Hexagonal Mo2Cu3Ni3 from first principles

Mo2Cu3Ni3 was derived from Mo2Ru3Ni3 (P-6m2; itself made from WCo3 by substitution) by replacing Ru by Cu.

We optimised the atoms and lattice with plane-wave r2SCAN in VASP, keeping the symmetry. We then ran RPA@r2SCAN (VASP) on the result. For comparison we relaxed it with PBEsol (VASP) and the machine-learned potential PET-OMat-S.

Computing times, on virtual CPUs of a shared Intel Xeon server
Method | k-points | One run
r2SCAN (VASP) | 8×8×9 | not given
r2SCAN (GPAW) | 8×8×9 | 2.5 min on 8 CPUs
PBEsol (VASP) | 8×8×9 | not given
r2SCAN-L (VASP) | 8×8×9 | not given
RPA@r2SCAN (VASP) | n/a | not given
PET-OMat-S | n/a | under 1 s on 1 CPU
One run is the wall time to compute the 8-atom cell from scratch, at fixed geometry with those k-points, plus any analysis of its bands, orbitals and charges, which differs between methods. The RPA's time for a cell covers about twenty starts of its program, on the primitive cell and several k-meshes, which count as one run.

The properties listed below are for a state with no moment on Ni. The RPA's numerical error is about 5 meV per atom in a crystal with a clear gap and 15 in one without, or at times three times that, so it doesn't resolve smaller differences. Its formation energies count from magnetic elements whose own energies can be 0.1 to 0.2 eV per atom off. The density of states is a broadened average over interpolated bands, and can be 20% or more from the value at the Fermi level itself.

Property | Method and value
Formation energy (eV/atom) | r2SCAN gives 0.235, PBEsol gives 0.186, RPA@r2SCAN gives 0.211, PET-OMat-S gives 0.206
Volume per atom (Å³) | r2SCAN gives 12.14, PBEsol gives 11.98, PET-OMat-S gives 12.39
Bulk modulus (GPa) | PET-OMat-S gives 191
Density of states at E_F (states/eV per atom) | r2SCAN gives 1.24, PBEsol gives 1.29

It has no band gap in r2SCAN, and the states at the Fermi level are mainly Ni d and Mo d.

At 0 K, PET-OMat-S finds no imaginary vibration in a supercell of 64 atoms. In r2SCAN it is unstable against its elements.

The crystal is hexagonal (P-6m2). Its primitive cell in fractional coordinates:
a, b, c = 5.176, 5.176, 4.185 Å; α, β, γ = 90°, 90°, 120°
Ni 0.8359 0.1641 0.5
Ni 0.3282 0.1641 0.5
Ni 0.8359 0.6718 0.5
Mo 0 0 0
Mo 0.3333 0.6667 0.5
Cu 0.5048 0.0096 0
Cu 0.9904 0.4952 0
Cu 0.5048 0.4952 0